Relaxed structures: WMoB4

Biaxial strain was applied to WMoB4 in the (10-10) plane. Positive strain is tensile. The atoms and the rest of the lattice relaxed, so that the only stress is the imposed one.

WMoB4 (R-3m), -1.5% biaxial strain in the (10-10) plane, relaxed in PBEsol (Quantum ESPRESSO):
{"group": "C2/m", "cell": {"a": 5.237, "b": 2.954, "c": 13.81, "beta": 97.4}, "sites": [["B", "4i", 0.0923, 0, 0.2726], ["B", "4i", 0.0927, 0.5, 0.774], ["B", "4i", 0.1657, 0.5, 0.998], ["B", "4i", 0.1658, 0, 0.4982], ["Mo", "4i", 0.0379, 0, 0.1126], ["W", "4i", 0.0385, 0.5, 0.6144]]}

WMoB4 (R-3m), -0.75% biaxial strain in the (10-10) plane, relaxed in PBEsol (Quantum ESPRESSO):
{"group": "C2/m", "cell": {"a": 5.215, "b": 2.976, "c": 13.91, "beta": 97.24}, "sites": [["B", "4i", 0.0915, 0, 0.2724], ["B", "4i", 0.0919, 0.5, 0.7738], ["B", "4i", 0.1658, 0.5, 0.998], ["B", "4i", 0.1659, 0, 0.4982], ["Mo", "4i", 0.0378, 0, 0.1128], ["W", "4i", 0.0384, 0.5, 0.6145]]}

WMoB4 (R-3m), +0.75% biaxial strain in the (10-10) plane, relaxed in PBEsol (Quantum ESPRESSO):
{"group": "C2/m", "cell": {"a": 5.174, "b": 3.021, "c": 14.112, "beta": 96.96}, "sites": [["B", "4i", 0.0901, 0, 0.2722], ["B", "4i", 0.0905, 0.5, 0.7733], ["B", "4i", 0.1662, 0.5, 0.998], ["B", "4i", 0.1662, 0, 0.498], ["Mo", "4i", 0.0376, 0, 0.1131], ["W", "4i", 0.0382, 0.5, 0.6149]]}

WMoB4 (R-3m), +1.5% biaxial strain in the (10-10) plane, relaxed in PBEsol (Quantum ESPRESSO):
{"group": "C2/m", "cell": {"a": 5.155, "b": 3.044, "c": 14.213, "beta": 96.83}, "sites": [["B", "4i", 0.0894, 0, 0.272], ["B", "4i", 0.0898, 0.5, 0.773], ["B", "4i", 0.1664, 0.5, 0.9979], ["B", "4i", 0.1664, 0, 0.498], ["Mo", "4i", 0.0375, 0, 0.1133], ["W", "4i", 0.038, 0.5, 0.6151]]}

WMoB4 (R-3m), +1.5% biaxial strain in the (10-10) plane, other dimensions held, relaxed in PBEsol (Quantum ESPRESSO):
{"group": "C2/m", "cell": {"a": 5.194, "b": 3.044, "c": 14.218, "beta": 96.99}, "sites": [["B", "4i", 0.0899, 0, 0.2721], ["B", "4i", 0.0903, 0.5, 0.773], ["B", "4i", 0.1663, 0.5, 0.998], ["B", "4i", 0.1663, 0, 0.498], ["Mo", "4i", 0.0376, 0, 0.1132], ["W", "4i", 0.0382, 0.5, 0.615]]}
